Y2MnFeO6 (P21/c)

The starting structure is Materials Project mp-1216171.

VASP relaxed the atoms and the lattice in PBE+U, with PBE PAW potentials (O, Mn_pv, Fe_pv, Y_sv), a 520 eV cutoff, Gaussian smearing of 0.05 eV, U = 3.9 eV on Mn d, U = 5.3 eV on Fe d and 5×4×3 k-points along the computed cell's own vectors. r2SCAN was run once at that geometry, with no U, from the same starting spins. The spins are collinear and spin–orbit coupling is left out, so no moment has an orbital part. An atom's moment is the part within a sphere round it, so the atoms' moments needn't add up to the cell's. In a test, such moments on V to Ni lay typically 0.2 to 0.4 μB from measured ordered moments. In a test, a search of spin orders like the one below ended with antiparallel spins for three in four known antiferromagnets, and with parallel ones for seven in eight ferromagnets.

Computing times, on virtual CPUs of a shared Intel Xeon server
Method | k-points | Work | Runs | Total CPU time
PBE+U (VASP) | 5×4×3 | 1 cell of 20 atoms, relaxed | 7 | 2.2 h
r2SCAN (VASP) | 5×4×3 | 1 cell of 20 atoms, fixed geometry | 1 | 48 min
A total includes any relaxation, mostly from another method's geometry, and further runs for band edges, spin states, other properties or references, whose cells and meshes can differ.

The PBE+U formation energy is against the pure elements, each relaxed by the same method but with no U on Mn or Fe. It includes the fitted corrections of Wang et al. (2021) that the Materials Project uses: −0.687 eV for each O, −1.668 eV for each Mn and −2.256 eV for each Fe. In a test on known compounds, such values lay typically 0.05 eV per atom from measured enthalpies, and over 0.18 in one case of ten. It doesn't show whether the crystal is stable against other compounds.

The crystal is monoclinic, P21/c (No. 14), with a = 5.323 Å, b = 5.763 Å, c = 9.200 Å, β = 124.8°. These and the sites are of the conventional cell, and the computed one has 20 atoms.

Element | Site | Position | Spin moment in PBE+U (μB) | Spin moment in r2SCAN (μB)
O | 4e | 0.3596, 0.1850, 0.0548 | 0.08 | 0.08
O | 4e | 0.2600, 0.6797, 0.0614 | 0.07 | 0.08
O | 4e | 0.1264, 0.0418, 0.2436 | 0.09 | 0.09
Mn | 2a | 0, 0, 0 | −3.73 | −3.54
Fe | 2d | 1/2, 0, 1/2 | 4.24 | 4.03
Y | 4e | 0.2710, 0.4233, 0.2511 | 0.00 | −0.01

Net spin moment of the 20-atom cell: PBE+U gives 2.00 μB, r2SCAN gives 2.00 μB
Formation energy: PBE+U gives −2.949 eV/atom
Volume: PBE+U gives 11.59 Å³ per atom

In PBE+U the state given has antiparallel spins that don't cancel, and a gap at the computed k-points. Its spins started with sizes of 5 μB on Mn and 5 μB on Fe. The crystal was first relaxed from a start with parallel spins, and two other patterns of signs were then tried at that geometry. The lower lay 47 meV per atom of Fe or Mn below the first state, so it was relaxed in its turn and is the one given. The first had parallel spins, with a net moment of 18.00 μB for this cell. An order that wasn't tried may lie lower. The relaxation kept the symmetry of the atoms and their starting spins. Any distortions of under 0.02 Å were then averaged out.